Relaxed structures: W2MoO9

In W2MoO9, every W atom was replaced by Cr, Te or Re. Each began in the structure of W2MoO9, and the atoms and the lattice relaxed within its symmetry.

Te2MoO9 (P4/mmm), held on the lattice of W2MoO9, relaxed in LDA (VASP):
{"group": "P4/mmm", "cell": {"a": 3.784, "c": 11.352}, "sites": [["Mo", "1a", 0, 0, 0], ["O", "1b", 0, 0, 0.5], ["O", "2f", 0, 0.5, 0], ["O", "2g", 0, 0, 0.1649], ["O", "4i", 0, 0.5, 0.3299], ["Te", "2g", 0, 0, 0.333]]}
